Trigonal Nb4CN3 from first principles

Nb4CN3 was built from Ta4CN3 (P3m1; itself made from TaN by substitution) by replacing Ta by Nb.

We optimised the atoms and lattice with plane-wave r2SCAN in VASP, keeping the symmetry. For comparison we relaxed it with PBE (VASP) and the machine-learned potential PET-OMAD-S.

Computing times, on virtual CPUs of a shared server
Method | k-points | One run
r2SCAN (VASP) | 14×14×3 | not given
r2SCAN (GPAW) | 14×14×3 | 4.3 min on 8 CPUs
PBE (VASP) | 14×14×3 | not given
SCAN (VASP) | 14×14×3 | not given
PET-OMAD-S | n/a | under 1 s on 1 CPU
One run is the wall time to compute the 8-atom cell from scratch, at fixed geometry with those k-points, plus any analysis of its bands, orbitals and charges, which differs between methods.

A machine-learned potential finds that this structure, once disturbed, distorts and gains at least 12 meV per atom. The density of states is a broadened average over interpolated bands, and can be 20% or more from the value at the Fermi level itself. The formation energy's elemental references include diamond-cubic C.

{"space_group": "P3m1 (No. 156)", "abc_angstrom": [3.211, 3.211, 11.947], "angles": [90, 90, 120], "sites": [["C", "1b", 0.3333, 0.6667, 0.683], ["N", "1b", 0.3333, 0.6667, 0.1777], ["N", "1c", 0.6667, 0.3333, 0.429], ["N", "1c", 0.6667, 0.3333, 0.93], ["Nb", "1b", 0.3333, 0.6667, 0.0127], ["Nb", "1c", 0.6667, 0.3333, 0.2644], ["Nb", "1b", 0.3333, 0.6667, 0.513], ["Nb", "1c", 0.6667, 0.3333, 0.7604]]}

Property | Method and value
Formation energy (eV/atom) | r2SCAN gives −0.732, PBE gives −0.591, PET-OMAD-S gives −0.649
Volume per atom (Å³) | r2SCAN gives 13.34, PBE gives 13.41, PET-OMAD-S gives 13.26
Bulk modulus (GPa) | PET-OMAD-S gives 224
Density of states at E_F (states/eV per atom) | r2SCAN gives 0.35, PBE gives 0.42

It has no band gap in r2SCAN, and the states at the Fermi level are mainly Nb d.

At 0 K, PET-OMAD-S finds it unstable, with imaginary vibration in a supercell of 32 atoms (down to 62i cm⁻¹).